Relaxed structures from a DFT study of Ag on Zn's site in ZnTe (F-43m)

They can include metastable forms and reference structures, such as a clean host or a free molecule. Learned potentials proposed many of the starting structures, and made any amorphous part.

A periodic cell (ZnTe), relaxed in r2SCAN+rVV10:
{"group": "Cm", "cell": {"a": 7.448, "b": 4.3, "c": 4.3, "beta": 125.26}, "sites": [["Te", "2a", 0.2507, 0.5, 0.2509], ["Zn", "2a", 0.4993, 0.5, 0.9991]]}

A periodic cell (1 Ag, 27 Te and 26 Zn atoms, charge -1), relaxed in r2SCAN+rVV10:
54
Lattice="9.1221 0 -9.1221 0 9.1221 -9.1221 9.1221 9.1221 0" pbc="T T T"
Zn 12.158 12.17 -18.215
Zn 15.208 15.21 -18.218
Te 10.699 10.691 -16.668
Te 13.683 13.679 -16.725
Te 16.678 16.671 -16.679
Zn 12.161 9.151 -15.2
Zn 9.146 12.165 -15.206
Zn 15.196 12.175 -15.192
Zn 12.168 15.198 -15.196
Zn 18.219 15.214 -15.202
Zn 15.207 18.219 -15.207
Te 10.64 7.596 -13.683
Te 7.597 10.639 -13.688
Te 13.684 10.634 -13.683
Te 10.637 13.678 -13.683
Te 16.726 13.68 -13.683
Te 13.683 16.719 -13.684
Zn 12.159 6.093 -12.154
Zn 9.123 9.131 -12.169
Zn 15.206 9.144 -12.163
Zn 6.085 12.162 -12.155
Zn 12.172 12.173 -12.173
Zn 18.218 12.164 -12.159
Zn 9.155 15.21 -12.156
Zn 15.2 15.2 -12.167
Zn 12.163 18.22 -12.156
Te 16.665 10.688 -10.699
Te 10.691 16.673 -10.685
Te 10.64 4.553 -10.645
Te 7.599 7.594 -10.646
Te 13.687 7.598 -10.639
Te 4.554 10.637 -10.639
Te 10.646 10.644 -10.647
Te 7.602 13.681 -10.644
Te 13.682 13.678 -10.643
Ag 9.125 0.033 -9.119
Zn 9.123 6.079 -9.12
Zn 6.077 9.13 -9.119
Zn 12.168 9.128 -9.121
Zn 9.123 12.176 -9.119
Zn 15.205 12.164 -9.149
Zn 12.164 15.212 -9.144
Te 7.6 4.552 -7.602
Te 4.556 7.602 -7.603
Te 10.644 7.593 -7.597
Te 7.598 10.643 -7.595
Te 13.686 10.636 -7.602
Te 10.642 13.683 -7.601
Zn 6.087 6.093 -6.088
Zn 9.123 9.128 -6.07
Zn 12.161 12.165 -6.085
Te 4.561 4.558 -4.56
Te 7.605 7.591 -4.558
Te 10.645 10.639 -4.556

A periodic cell (1 Ag, 27 Te and 26 Zn atoms, charge +1), relaxed in r2SCAN+rVV10:
54
Lattice="9.1221 0 -9.1221 0 9.1221 -9.1221 9.1221 9.1221 0" pbc="T T T"
Zn 12.153 12.175 -18.218
Te 10.672 10.642 -16.69
Te 13.674 13.675 -16.717
Te 16.696 16.635 -16.696
Zn 12.162 9.145 -15.202
Zn 9.147 12.178 -15.212
Zn 15.194 12.17 -15.196
Te 10.648 7.582 -13.687
Te 7.616 10.626 -13.694
Te 13.681 10.626 -13.685
Te 10.649 13.675 -13.692
Te 16.712 13.676 -13.679
Te 13.68 16.73 -13.685
Zn 9.096 3.06 -12.155
Zn 6.083 6.105 -12.161
Zn 9.133 9.123 -12.167
Zn 15.203 9.146 -12.165
Zn 6.079 12.15 -12.165
Zn 12.17 12.17 -12.173
Te 16.695 10.647 -10.674
Te 13.689 13.675 -10.654
Te 10.667 16.634 -10.672
Te 10.641 4.542 -10.641
Te 7.604 7.598 -10.639
Te 13.689 7.583 -10.647
Te 4.548 10.626 -10.629
Te 10.648 10.633 -10.648
Te 7.597 13.654 -10.648
Zn 6.09 3.058 -9.148
Zn 3.047 6.073 -9.119
Zn 9.123 6.084 -9.121
Zn 6.074 9.124 -9.113
Zn 12.171 9.124 -9.131
Zn 9.123 12.163 -9.121
Ag 9.124 18.231 -9.121
Te 7.602 4.542 -7.604
Te 4.555 7.582 -7.598
Te 10.637 7.6 -7.607
Te 7.594 10.633 -7.598
Te 13.695 10.627 -7.617
Te 10.648 13.654 -7.596
Zn 6.103 0.014 -6.101
Zn 0.004 6.074 -6.073
Zn 6.082 6.083 -6.081
Zn 12.16 6.102 -6.085
Zn 9.113 9.125 -6.076
Zn 12.168 12.151 -6.077
Te 4.561 4.533 -4.561
Te 7.596 7.584 -4.558
Te 10.627 10.629 -4.551
Zn 9.118 6.073 -3.05
Zn 3.018 0.015 -3.022
Zn 3.043 6.082 -3.038
Zn 6.075 6.071 -0.004

A periodic cell (1 Ag, 27 Te and 26 Zn atoms, charge +1, atomic moments summing to 1.4 μB), relaxed in r2SCAN+rVV10:
54
Lattice="9.1221 0 -9.1221 0 9.1221 -9.1221 9.1221 9.1221 0" pbc="T T T"
Te 10.689 10.653 -16.675
Te 13.68 13.675 -16.719
Te 16.673 16.679 -16.68
Zn 9.133 6.096 -15.192
Zn 12.174 9.139 -15.191
Te 10.649 7.598 -13.68
Te 7.603 10.639 -13.684
Te 13.684 10.645 -13.682
Te 10.647 13.674 -13.686
Te 16.719 13.677 -13.681
Te 13.682 16.714 -13.683
Zn 9.127 3.047 -12.157
Zn 6.089 6.099 -12.153
Zn 9.125 9.13 -12.164
Zn 15.189 9.13 -12.178
Zn 12.159 12.167 -12.16
Te 16.669 10.652 -10.698
Te 10.686 16.68 -10.694
Te 10.64 4.552 -10.636
Te 7.604 7.604 -10.639
Te 13.68 7.593 -10.647
Te 4.561 10.64 -10.638
Te 10.642 10.637 -10.641
Te 7.605 13.683 -10.639
Te 13.684 13.676 -10.647
Ag 9.123 0.003 -9.12
Zn 6.085 3.046 -9.115
Zn 12.159 3.046 -9.116
Zn 3.049 6.096 -9.107
Zn 9.121 6.088 -9.121
Zn 15.196 6.089 -9.129
Zn 6.08 9.13 -9.117
Zn 12.165 9.126 -9.125
Zn 9.123 12.172 -9.12
Te 7.605 4.551 -7.604
Te 4.565 7.597 -7.594
Te 10.639 7.601 -7.604
Te 7.602 10.637 -7.6
Te 13.681 10.638 -7.604
Te 10.639 13.685 -7.603
Zn 6.074 0.018 -6.069
Zn 9.128 3.044 -6.085
Zn 3.042 3.05 -6.079
Zn 6.082 6.082 -6.078
Zn 12.158 6.094 -6.087
Zn 9.12 9.126 -6.078
Zn 6.084 12.168 -6.084
Te 4.561 4.55 -4.56
Te 7.597 7.593 -4.561
Te 10.64 10.638 -4.561
Zn 3.054 0.02 -3.046
Zn 6.085 3.049 -3.037
Zn 3.042 6.082 -3.04
Zn 9.119 6.087 -3.05

A periodic cell (1 Ag, 27 Te and 26 Zn atoms, atomic moments summing to 0.7 μB), relaxed in r2SCAN+rVV10:
54
Lattice="9.1221 0 -9.1221 0 9.1221 -9.1221 9.1221 9.1221 0" pbc="T T T"
Ag 9.137 9.146 -18.229
Zn 15.2 15.207 -18.233
Te 10.703 10.689 -16.657
Te 13.683 13.682 -16.713
Te 16.686 16.65 -16.673
Zn 9.122 6.085 -15.185
Zn 12.172 9.152 -15.19
Zn 15.202 12.174 -15.193
Te 10.648 7.599 -13.679
Te 7.61 10.642 -13.681
Te 13.687 10.645 -13.678
Te 10.653 13.682 -13.682
Te 16.72 13.683 -13.677
Te 13.685 16.726 -13.679
Zn 6.086 6.094 -12.156
Zn 12.167 6.096 -12.154
Zn 9.13 9.131 -12.161
Zn 15.208 9.155 -12.16
Zn 12.172 12.173 -12.163
Zn 9.137 15.205 -12.165
Zn 9.104 3.064 -12.15
Te 16.682 10.681 -10.686
Te 10.691 16.65 -10.679
Te 10.645 4.561 -10.638
Te 7.604 7.603 -10.638
Te 13.689 7.601 -10.64
Te 4.56 10.643 -10.633
Te 10.647 10.642 -10.64
Te 7.604 13.678 -10.639
Te 13.687 13.682 -10.644
Zn 6.093 3.063 -9.138
Zn 12.16 3.063 -9.096
Zn 3.055 6.084 -9.117
Zn 9.126 6.09 -9.117
Zn 6.08 9.133 -9.112
Zn 12.17 9.13 -9.121
Zn 9.126 12.173 -9.116
Te 7.605 4.561 -7.598
Te 4.564 7.599 -7.594
Te 10.644 7.602 -7.598
Te 7.603 10.643 -7.595
Te 13.69 10.642 -7.605
Te 10.645 13.677 -7.596
Zn 6.095 0.018 -6.085
Zn 3.045 3.048 -6.075
Zn 9.144 3.063 -6.079
Zn 6.09 6.097 -6.076
Zn 12.166 6.093 -6.078
Zn 9.122 9.13 -6.072
Te 4.563 4.557 -4.558
Te 7.605 7.599 -4.552
Te 10.637 10.643 -4.553
Zn 3.035 0.019 -3.026
Zn 6.085 3.05 -3.035

A periodic cell (1 Ag, 64 Te and 63 Zn atoms, charge -1), relaxed in r2SCAN+rVV10:
128
Lattice="-12.1628 0 12.1628 0 12.1628 12.1628 -12.1628 12.1628 0" pbc="T T T"
Te -13.685 13.681 4.55
Te -4.561 4.559 4.561
Te -7.602 7.601 4.56
Te -10.643 10.641 4.552
Zn -6.082 -0.001 6.081
Zn -6.082 6.084 6.081
Zn -9.13 9.131 6.073
Zn -12.165 12.166 6.063
Zn -15.196 15.196 6.073
Te -7.602 4.559 7.603
Te -10.641 7.6 7.601
Te -4.56 7.601 7.603
Te -13.682 10.642 7.6
Te -7.601 10.64 7.601
Te -16.724 13.683 7.602
Te -10.644 13.68 7.6
Te -13.684 16.723 7.601
Zn -9.131 6.073 9.13
Zn -12.167 9.121 9.12
Zn -6.074 9.131 9.13
Zn -15.206 12.16 9.12
Zn -9.12 12.167 9.119
Zn -18.253 15.196 9.13
Zn -12.16 15.207 9.12
Zn -15.196 18.253 9.13
Te -10.642 4.547 10.643
Te -13.681 7.598 10.644
Te -7.601 7.599 10.641
Te -16.725 10.642 10.643
Te -10.643 10.641 10.643
Te -4.551 10.639 10.644
Te -19.775 13.681 10.642
Te -13.683 13.681 10.643
Te -7.6 13.68 10.644
Te -16.724 16.723 10.641
Te -10.643 16.724 10.644
Te -13.683 19.772 10.643
Ag -12.163 0.015 12.161
Zn -12.163 6.064 12.163
Zn -6.081 6.083 12.165
Zn -15.206 9.12 12.159
Zn -9.12 9.12 12.166
Zn -18.261 12.165 12.162
Zn -12.163 12.164 12.163
Zn -6.064 12.164 12.163
Zn -21.284 15.206 12.194
Zn -15.206 15.207 12.166
Zn -9.12 15.207 12.159
Zn -12.162 18.263 12.163
Zn -15.203 21.285 12.193
Te -13.684 4.547 13.683
Te -16.724 7.599 13.685
Te -10.644 7.598 13.682
Te -19.774 10.642 13.682
Te -13.683 10.641 13.683
Te -7.6 10.642 13.682
Te -22.752 13.734 13.737
Te -16.725 13.68 13.682
Te -10.642 13.681 13.684
Te -4.55 13.681 13.685
Te -19.75 16.736 13.686
Te -13.682 16.724 13.682
Te -7.601 16.723 13.685
Te -16.737 19.749 13.685
Te -10.642 19.773 13.684
Te -13.73 22.755 13.73
Zn -15.196 6.074 15.195
Zn -18.252 9.132 15.195
Zn -12.16 9.121 15.205
Zn -21.284 12.193 15.205
Zn -15.206 12.167 15.206
Zn -9.12 12.16 15.206
Zn -24.297 15.206 15.204
Zn -18.248 15.206 15.207
Zn -12.167 15.207 15.206
Zn -6.074 15.196 15.195
Zn -21.283 18.242 15.206
Zn -15.206 18.248 15.206
Zn -9.131 18.253 15.195
Zn -18.242 21.282 15.205
Zn -12.193 21.287 15.203
Zn -15.204 24.293 15.202
Te -13.684 7.599 16.724
Te -16.724 10.639 16.725
Te -10.643 10.642 16.726
Te -19.751 13.683 16.738
Te -13.681 13.68 16.726
Te -7.601 13.683 16.724
Te -22.804 16.735 16.737
Te -16.723 16.722 16.725
Te -10.641 16.723 16.725
Te -13.684 19.749 16.737
Te -19.764 19.762 16.724
Te -16.738 22.8 16.738
Zn -12.16 6.082 18.244
Zn -18.244 12.168 18.244
Zn -21.282 15.206 18.24
Zn -15.206 15.206 18.248
Zn -18.244 18.245 18.244
Zn -12.167 18.245 18.244
Zn -21.283 21.282 18.247
Zn -15.206 21.282 18.241
Zn -15.196 9.131 18.252
Zn -12.162 12.165 18.263
Zn -9.131 15.196 18.253
Te -13.681 10.639 19.774
Te -16.737 13.683 19.752
Te -10.64 13.68 19.777
Te -19.764 16.722 19.765
Te -13.685 16.735 19.752
Te -22.803 19.749 19.751
Te -16.724 19.762 19.765
Te -19.751 22.801 19.751
Zn -15.205 12.189 21.282
Zn -18.241 15.206 21.282
Zn -12.194 15.204 21.284
Zn -21.282 18.248 21.282
Zn -15.206 18.241 21.282
Zn -24.294 21.285 21.285
Zn -18.247 21.282 21.282
Zn -21.285 24.293 21.287
Te -13.737 13.732 22.751
Te -16.737 16.735 22.803
Te -19.751 19.75 22.804
Te -22.758 22.754 22.758
Zn -15.206 15.204 24.293
Zn -18.245 18.245 24.322
Zn -21.285 21.287 24.296

A periodic cell (64 Te and 64 Zn atoms), relaxed in r2SCAN+rVV10:
128
Lattice="-12.1628 0 12.1628 0 12.1628 12.1628 -12.1628 12.1628 0" pbc="T T T"
Zn 0 0.002 0
Zn -3.041 3.042 0.001
Zn -6.082 6.084 0
Zn -9.122 9.124 0.001
Zn -3.041 0.002 3.041
Zn -6.081 3.042 3.041
Zn -0.001 3.042 3.041
Zn -9.122 6.083 3.041
Zn -3.041 6.081 3.041
Zn -12.162 9.124 3.041
Zn -6.083 9.124 3.041
Zn -9.122 12.163 3.041
Te -4.561 4.56 4.562
Te -7.602 7.6 4.561
Te -10.643 10.641 4.562
Te -13.683 13.681 4.561
Zn -6.082 0.002 6.081
Zn -9.122 3.042 6.082
Zn -3.041 3.042 6.08
Zn -12.163 6.084 6.081
Zn -6.081 6.084 6.082
Zn 0 6.084 6.081
Zn -15.204 9.124 6.082
Zn -9.122 9.124 6.08
Zn -3.041 9.124 6.082
Zn -12.163 12.166 6.082
Zn -6.082 12.165 6.081
Zn -9.122 15.205 6.082
Te -7.601 4.56 7.601
Te -10.642 7.6 7.602
Te -4.561 7.6 7.602
Te -13.682 10.641 7.601
Te -7.602 10.64 7.602
Te -16.723 13.682 7.602
Te -10.642 13.681 7.602
Te -13.683 16.722 7.602
Zn -9.122 0.002 9.122
Zn -12.162 3.042 9.122
Zn -6.083 3.042 9.122
Zn -15.204 6.083 9.122
Zn -9.122 6.082 9.122
Zn -3.041 6.084 9.122
Zn -18.243 9.124 9.122
Zn -12.164 9.124 9.122
Zn -6.08 9.124 9.122
Zn -0.001 9.124 9.122
Zn -15.204 12.163 9.122
Zn -9.122 12.165 9.122
Zn -3.041 12.163 9.122
Zn -12.162 15.205 9.122
Zn -6.083 15.205 9.122
Zn -9.122 18.244 9.122
Te -10.643 4.56 10.643
Te -13.683 7.6 10.643
Te -7.602 7.6 10.642
Te -16.724 10.641 10.643
Te -10.642 10.64 10.643
Te -4.562 10.641 10.643
Te -19.765 13.681 10.643
Te -13.684 13.682 10.642
Te -7.602 13.681 10.643
Te -16.724 16.722 10.643
Te -10.643 16.722 10.643
Te -13.683 19.763 10.643
Zn -9.122 3.042 12.162
Zn -12.163 6.084 12.163
Zn -6.082 6.084 12.163
Zn -15.204 9.124 12.162
Zn -9.122 9.124 12.164
Zn -3.041 9.124 12.161
Zn -18.244 12.166 12.163
Zn -12.163 12.165 12.163
Zn -6.081 12.166 12.163
Zn -15.204 15.205 12.164
Zn -9.122 15.205 12.162
Zn -12.163 18.247 12.163
Te -13.683 4.56 13.683
Te -16.723 7.6 13.684
Te -10.642 7.6 13.684
Te -19.764 10.641 13.683
Te -13.683 10.64 13.683
Te -7.601 10.641 13.683
Te -22.805 13.682 13.684
Te -16.724 13.681 13.683
Te -10.642 13.682 13.684
Te -4.561 13.681 13.683
Te -19.764 16.722 13.683
Te -13.682 16.722 13.683
Te -7.602 16.722 13.683
Te -16.723 19.763 13.684
Te -10.642 19.763 13.684
Te -13.683 22.803 13.683
Zn -9.122 6.083 15.203
Zn -12.162 9.124 15.203
Zn -6.083 9.124 15.203
Zn -15.204 12.165 15.203
Zn -9.122 12.163 15.203
Zn -18.243 15.205 15.203
Zn -12.164 15.205 15.203
Zn -15.204 18.244 15.203
Te -13.683 7.6 16.723
Te -16.724 10.64 16.724
Te -10.643 10.641 16.724
Te -19.765 13.682 16.723
Te -13.683 13.681 16.724
Te -7.602 13.681 16.724
Te -22.805 16.722 16.724
Te -16.724 16.722 16.724
Te -10.643 16.722 16.724
Te -19.765 19.762 16.724
Te -13.683 19.763 16.724
Te -16.724 22.803 16.724
Zn -9.122 9.124 18.243
Zn -12.163 12.166 18.244
Zn -15.204 15.205 18.243
Zn -18.244 18.247 18.244
Te -13.682 10.641 19.764
Te -16.723 13.682 19.765
Te -10.642 13.681 19.765
Te -19.764 16.722 19.764
Te -13.683 16.722 19.764
Te -22.805 19.763 19.765
Te -16.724 19.763 19.765
Te -19.764 22.803 19.765
Te -13.683 13.681 22.805
Te -16.724 16.722 22.805
Te -19.765 19.763 22.805
Te -22.805 22.803 22.805

A periodic cell (1 Ag, 64 Te and 63 Zn atoms, charge +1), relaxed in r2SCAN+rVV10:
128
Lattice="-12.1628 0 12.1628 0 12.1628 12.1628 -12.1628 12.1628 0" pbc="T T T"
Zn -6.08 6.083 0.008
Zn -9.108 9.106 0.001
Zn -3.027 0.007 3.027
Zn -9.118 6.074 3.044
Zn -6.085 9.123 3.044
Zn -12.161 9.105 3.058
Te -13.666 13.676 4.549
Te -4.558 4.548 4.558
Te -7.599 7.587 4.564
Te -10.632 10.634 4.556
Zn -6.082 0.013 6.081
Zn -12.154 6.083 6.083
Zn -6.081 6.073 6.082
Zn -0.009 6.083 6.079
Zn -15.197 9.128 6.082
Zn -9.118 9.122 6.079
Zn -3.044 9.123 6.083
Zn -12.151 12.158 6.074
Zn -6.081 12.159 6.082
Zn -15.196 15.198 6.072
Te -7.605 4.548 7.604
Te -10.639 7.597 7.603
Te -4.562 7.589 7.6
Te -13.678 10.64 7.603
Te -7.601 10.635 7.601
Te -16.721 13.678 7.605
Te -10.638 13.679 7.597
Te -13.682 16.712 7.599
Zn -9.138 0.007 9.134
Zn -9.124 6.081 9.124
Zn -3.045 6.073 9.117
Zn -18.244 9.129 9.128
Zn -12.162 9.122 9.123
Zn -6.078 9.124 9.119
Zn -0.003 9.105 9.103
Zn -15.2 12.162 9.126
Zn -9.119 12.166 9.119
Zn -18.255 15.197 9.13
Zn -12.159 15.202 9.12
Zn -9.121 18.244 9.121
Te -10.646 4.552 10.644
Te -13.685 7.596 10.64
Te -7.602 7.597 10.64
Te -16.723 10.64 10.647
Te -10.64 10.64 10.64
Te -4.554 10.635 10.632
Te -13.681 13.681 10.644
Te -7.596 13.679 10.639
Te -16.727 16.711 10.643
Te -10.641 16.718 10.641
Te -13.688 19.744 10.636
Te -19.779 13.676 10.661
Zn -12.162 6.084 12.163
Zn -6.083 6.083 12.153
Zn -15.202 9.122 12.164
Zn -9.123 9.122 12.162
Zn -3.055 9.105 12.159
Zn -18.252 12.157 12.174
Zn -12.163 12.163 12.163
Zn -6.072 12.158 12.152
Ag -0.002 12.16 12.161
Zn -21.286 15.229 12.191
Zn -15.206 15.202 12.167
Zn -9.12 15.202 12.158
Zn -12.162 18.244 12.163
Te -13.68 4.552 13.681
Te -16.723 7.597 13.686
Te -10.64 7.596 13.686
Te -19.771 10.634 13.694
Te -13.685 10.64 13.685
Te -7.603 10.64 13.678
Te -22.754 13.723 13.736
Te -16.729 13.679 13.687
Te -10.644 13.681 13.682
Te -4.548 13.678 13.665
Te -19.749 16.735 13.689
Te -13.684 16.718 13.684
Te -7.599 16.712 13.682
Te -16.74 19.741 13.686
Te -10.637 19.746 13.688
Te -13.725 22.709 13.726
Zn -15.201 6.081 15.201
Zn -9.118 6.089 15.208
Zn -12.164 9.122 15.203
Zn -6.082 9.129 15.197
Zn -21.275 12.195 15.215
Zn -15.207 12.166 15.206
Zn -9.126 12.162 15.2
Zn -24.296 15.23 15.205
Zn -18.247 15.205 15.209
Zn -12.167 15.202 15.206
Zn -6.072 15.198 15.195
Zn -15.204 18.243 15.204
Te -13.686 7.597 16.723
Te -16.724 10.635 16.724
Te -10.647 10.64 16.723
Te -19.745 13.676 16.743
Te -13.687 13.679 16.729
Te -7.605 13.678 16.72
Te -22.8 16.736 16.74
Te -16.724 16.72 16.725
Te -10.643 16.713 16.726
Te -13.686 19.74 16.741
Te -19.76 19.769 16.728
Te -16.727 22.797 16.727
Zn -9.129 9.128 18.243
Zn -21.279 15.205 18.241
Zn -15.209 15.205 18.247
Zn -18.244 18.249 18.244
Zn -12.174 12.159 18.251
Zn -9.131 15.198 18.252
Te -16.741 13.677 19.747
Te -13.689 16.736 19.748
Te -22.802 19.74 19.747
Te -13.694 10.635 19.769
Te -10.661 13.678 19.777
Te -19.763 16.72 19.764
Te -16.728 19.769 19.761
Te -19.762 22.798 19.76
Zn -15.214 12.194 21.272
Zn -18.241 15.205 21.279
Zn -12.194 15.231 21.282
Zn -15.208 18.251 21.28
Te -13.737 13.724 22.749
Te -16.739 16.735 22.799
Te -19.748 19.741 22.802
Te -22.765 22.709 22.76
Zn -15.203 15.229 24.295

A periodic cell (1 Ag, 64 Te and 63 Zn atoms, atomic moments summing to 0.7 μB), relaxed in r2SCAN+rVV10:
128
Lattice="-12.1628 0 12.1628 0 12.1628 12.1628 -12.1628 12.1628 0" pbc="T T T"
Zn -6.079 6.086 0.006
Zn -6.072 3.04 3.033
Zn -9.124 6.088 3.039
Zn -15.194 12.16 3.032
Zn -12.172 9.12 3.052
Te -13.674 13.685 4.544
Te -4.559 4.558 4.56
Te -7.601 7.6 4.561
Te -10.636 10.644 4.551
Zn -6.081 0.015 6.082
Zn -9.13 3.04 6.09
Zn -3.032 3.04 6.072
Zn -12.157 6.086 6.083
Zn -6.081 6.085 6.082
Zn -0.006 6.088 6.082
Zn -15.199 9.125 6.08
Zn -9.124 9.13 6.076
Zn -12.158 12.167 6.069
Zn -6.079 12.163 6.084
Te -7.603 4.558 7.604
Te -10.637 7.601 7.603
Te -4.561 7.6 7.602
Te -13.678 10.644 7.599
Te -7.6 10.638 7.601
Te -16.721 13.686 7.605
Te -10.639 13.683 7.596
Te -13.685 16.722 7.601
Zn -9.131 -0.002 9.131
Zn -6.091 3.04 9.131
Zn -9.128 6.079 9.128
Zn -3.038 6.088 9.125
Zn -18.246 9.126 9.127
Zn -12.163 9.123 9.122
Zn -6.075 9.131 9.125
Zn -15.202 12.163 9.123
Zn -9.118 12.169 9.118
Zn -12.158 15.207 9.119
Te -10.645 4.549 10.646
Te -13.684 7.596 10.641
Te -7.602 7.601 10.638
Te -16.726 10.644 10.647
Te -10.64 10.642 10.641
Te -4.55 10.643 10.638
Te -13.683 13.685 10.643
Te -7.594 13.683 10.64
Te -16.724 16.721 10.641
Te -10.643 16.728 10.643
Te -13.684 19.769 10.64
Te -19.782 13.685 10.653
Ag -12.158 0.011 12.167
Zn -12.162 6.079 12.164
Zn -6.081 6.088 12.156
Zn -21.275 9.12 12.156
Zn -15.204 9.123 12.162
Zn -9.121 9.123 12.164
Zn -3.048 9.121 12.17
Zn -18.258 12.166 12.168
Zn -12.163 12.166 12.163
Zn -6.066 12.167 12.158
Zn -21.287 15.223 12.195
Zn -15.207 15.207 12.168
Zn -9.119 15.207 12.158
Zn -12.162 18.26 12.164
Te -13.68 4.548 13.681
Te -16.723 7.601 13.689
Te -10.64 7.596 13.685
Te -19.776 10.645 13.69
Te -13.685 10.642 13.686
Te -7.598 10.644 13.679
Te -22.757 13.724 13.733
Te -16.73 13.683 13.686
Te -10.642 13.685 13.684
Te -4.543 13.686 13.676
Te -19.745 16.742 13.683
Te -13.682 16.727 13.683
Te -7.6 16.722 13.685
Te -16.735 19.75 13.681
Te -10.639 19.77 13.688
Te -13.718 22.737 13.721
Zn -15.197 6.08 15.198
Zn -18.25 9.131 15.201
Zn -12.162 9.123 15.204
Zn -6.08 9.126 15.198
Zn -21.278 12.197 15.213
Zn -15.207 12.169 15.208
Zn -9.123 12.162 15.203
Zn -24.294 15.224 15.203
Zn -18.25 15.208 15.209
Zn -12.167 15.207 15.207
Zn -21.281 18.246 15.208
Zn -15.205 18.25 15.206
Te -13.687 7.601 16.724
Te -16.724 10.638 16.726
Te -10.647 10.644 16.727
Te -19.744 13.676 16.744
Te -13.685 13.683 16.731
Te -7.604 13.685 16.722
Te -22.805 16.742 16.744
Te -16.723 16.723 16.724
Te -10.641 16.722 16.725
Te -13.68 19.748 16.738
Te -19.762 19.769 16.726
Te -16.733 22.8 16.733
Zn -9.127 9.125 18.245
Zn -21.279 15.208 18.238
Zn -18.244 18.25 18.245
Zn -15.2 9.131 18.25
Zn -12.167 12.167 18.259
Zn -15.208 15.208 18.251
Te -16.738 13.677 19.75
Te -13.682 16.739 19.748
Te -13.688 10.643 19.774
Te -10.649 13.685 19.782
Te -19.764 16.722 19.766
Te -22.807 19.749 19.752
Te -16.725 19.769 19.764
Te -19.755 22.8 19.755
Zn -12.153 9.12 21.275
Zn -15.206 12.196 21.28
Zn -18.237 15.207 21.28
Zn -12.195 15.222 21.288
Zn -21.282 18.249 21.283
Zn -15.207 18.245 21.281
Te -13.726 13.72 22.759
Te -16.739 16.739 22.806
Te -19.751 19.748 22.808
Te -22.768 22.737 22.768
Zn -15.198 15.22 24.293

A periodic cell (ZnTe), relaxed in HSE06:
{"group": "Cm", "cell": {"a": 7.448, "b": 4.3, "c": 4.3, "beta": 125.26}, "sites": [["Te", "2a", 0.2507, 0.5, 0.2509], ["Zn", "2a", 0.4993, 0.5, 0.9991]]}

A periodic cell (1 Ag, 27 Te and 26 Zn atoms, charge +1), relaxed in HSE06:
54
Lattice="9.1221 0 -9.1221 0 9.1221 -9.1221 9.1221 9.1221 0" pbc="T T T"
Te 10.683 10.66 -16.679
Te 13.677 13.676 -16.71
Te 16.684 16.611 -16.681
Zn 12.166 9.144 -15.198
Zn 15.197 12.165 -15.199
Te 10.651 7.582 -13.683
Te 7.617 10.626 -13.69
Te 13.682 10.632 -13.684
Te 10.657 13.677 -13.689
Te 16.705 13.677 -13.68
Te 13.681 16.724 -13.685
Zn 9.1 3.066 -12.159
Zn 6.087 6.106 -12.156
Zn 9.135 9.121 -12.166
Zn 15.2 9.145 -12.168
Zn 6.077 12.152 -12.166
Zn 12.167 12.164 -12.17
Te 13.685 7.585 -10.651
Te 16.68 10.66 -10.69
Te 13.686 13.676 -10.66
Te 10.681 16.611 -10.687
Te 10.639 4.545 -10.64
Te 7.607 7.601 -10.638
Te 4.553 10.626 -10.628
Te 10.647 10.632 -10.647
Te 7.597 13.651 -10.647
Zn 6.087 3.064 -9.144
Zn 12.157 3.06 -9.101
Zn 3.056 6.067 -9.108
Zn 9.122 6.086 -9.122
Zn 6.077 9.121 -9.111
Zn 12.168 9.121 -9.133
Zn 9.123 12.157 -9.122
Ag 9.122 18.231 -9.123
Te 7.604 4.545 -7.605
Te 4.559 7.583 -7.594
Te 10.636 7.602 -7.608
Te 7.596 10.632 -7.598
Te 13.691 10.628 -7.619
Te 10.646 13.65 -7.599
Zn 6.101 0.026 -6.099
Zn 3.047 3.031 -6.076
Zn 9.143 3.062 -6.085
Zn 0.015 6.066 -6.062
Zn 6.081 6.081 -6.08
Zn 12.156 6.104 -6.089
Zn 9.111 9.122 -6.078
Te 4.562 4.535 -4.561
Te 7.592 7.585 -4.561
Te 10.625 10.629 -4.555
Zn 9.108 6.065 -3.06
Zn 3.021 0.026 -3.023
Zn 3.044 6.08 -3.039
Zn 6.067 6.066 -0.014

A periodic cell (1 Ag, 27 Te and 26 Zn atoms, net moment 1 μB), relaxed in HSE06:
54
Lattice="9.1221 0 -9.1221 0 9.1221 -9.1221 9.1221 9.1221 0" pbc="T T T"
Zn 12.159 12.182 -18.214
Te 10.688 10.678 -16.674
Te 13.689 13.689 -16.716
Te 16.696 16.653 -16.684
Zn 9.129 6.083 -15.185
Zn 12.167 9.156 -15.195
Zn 9.149 12.182 -15.204
Zn 15.201 12.17 -15.193
Te 10.653 7.601 -13.683
Te 7.612 10.646 -13.686
Te 13.69 10.638 -13.675
Te 10.65 13.688 -13.676
Te 16.72 13.686 -13.677
Te 13.685 16.732 -13.679
Zn 6.088 6.097 -12.152
Zn 12.166 6.093 -12.152
Zn 9.131 9.13 -12.164
Zn 15.213 9.155 -12.153
Zn 12.172 12.169 -12.163
Zn 9.102 3.06 -12.149
Te 16.691 10.675 -10.677
Te 10.68 16.652 -10.671
Te 10.646 4.554 -10.638
Te 7.608 7.608 -10.634
Te 13.694 7.602 -10.644
Te 4.555 10.646 -10.628
Te 10.646 10.642 -10.639
Te 7.602 13.679 -10.641
Te 13.687 13.686 -10.643
Ag 9.132 0.023 -9.111
Zn 6.095 3.058 -9.14
Zn 3.056 6.084 -9.112
Zn 9.126 6.084 -9.116
Zn 15.201 6.086 -9.12
Zn 6.077 9.13 -9.111
Zn 12.175 9.129 -9.122
Zn 9.126 12.173 -9.116
Te 7.604 4.553 -7.596
Te 4.559 7.601 -7.588
Te 10.642 7.608 -7.601
Te 7.603 10.642 -7.596
Te 13.695 10.645 -7.606
Te 10.649 13.678 -7.593
Zn 6.1 0.026 -6.09
Zn 3.048 3.045 -6.073
Zn 6.09 6.094 -6.077
Zn 12.162 6.095 -6.081
Zn 9.121 9.129 -6.068
Te 4.565 4.559 -4.556
Te 7.6 7.601 -4.549
Te 10.637 10.645 -4.548
Zn 3.03 0.026 -3.021
Zn 6.083 3.046 -3.036
Zn 9.126 6.084 -3.044
